Relaxed structures: MgZnO2

In MgZnO2, one O atom in 16 (next to 3 Mg and 1 Zn) was replaced by N or Cl. All runs used one cell of 32 atoms, in which the atoms and the lattice relaxed.

N substituting for O (next to 3 Mg and 1 Zn) in MgZnO2 (P3m1), 1 in 16, spin-polarized, relaxed in PBE (VASP):
{"group": "P3m1", "cell": {"a": 6.592, "c": 10.514}, "sites": [["Mg", "1a", 0, 0, 0.744], ["Mg", "1b", "1/3", "2/3", 0.4974], ["Mg", "3d", 0.0013, 0.5007, 0.7486], ["Mg", "3d", 0.3396, 0.1698, 0.5018], ["N", "1a", 0, 0, 0.4399], ["O", "1a", 0, 0, 0.935], ["O", "1b", "1/3", "2/3", 0.1939], ["O", "1b", "1/3", "2/3", 0.6882], ["O", "3d", 0.0014, 0.5007, 0.9385], ["O", "3d", 0.3336, 0.1668, 0.189], ["O", "3d", 0.3362, 0.1681, 0.6911], ["O", "3d", 0.5003, 0.0006, 0.4436], ["Zn", "1a", 0, 0, 0.2572], ["Zn", "1b", "1/3", "2/3", 0.0017], ["Zn", "3d", 0.3321, 0.166, 0.9979], ["Zn", "3d", 0.501, 0.0019, 0.2514]]}

Cl substituting for O (next to 3 Mg and 1 Zn) in MgZnO2 (P3m1), 1 in 16, relaxed in PBE (VASP):
{"group": "P3m1", "cell": {"a": 6.691, "c": 10.665}, "sites": [["Cl", "1a", 0, 0, 0.424], ["Mg", "1a", 0, 0, 0.756], ["Mg", "1b", "1/3", "2/3", 0.4991], ["Mg", "3d", 0.0057, 0.5028, 0.7519], ["Mg", "3d", 0.3698, 0.1849, 0.512], ["O", "1a", 0, 0, 0.9454], ["O", "1b", "1/3", "2/3", 0.199], ["O", "1b", "1/3", "2/3", 0.6884], ["O", "3d", 0.005, 0.5025, 0.9377], ["O", "3d", 0.3338, 0.1669, 0.6948], ["O", "3d", 0.3416, 0.1708, 0.1876], ["O", "3d", 0.5005, 0.0011, 0.4489], ["Zn", "1a", 0, 0, 0.1859], ["Zn", "1b", "1/3", "2/3", 0.0066], ["Zn", "3d", 0.3455, 0.1728, 0.9954], ["Zn", "3d", 0.5007, 0.0014, 0.2511]]}
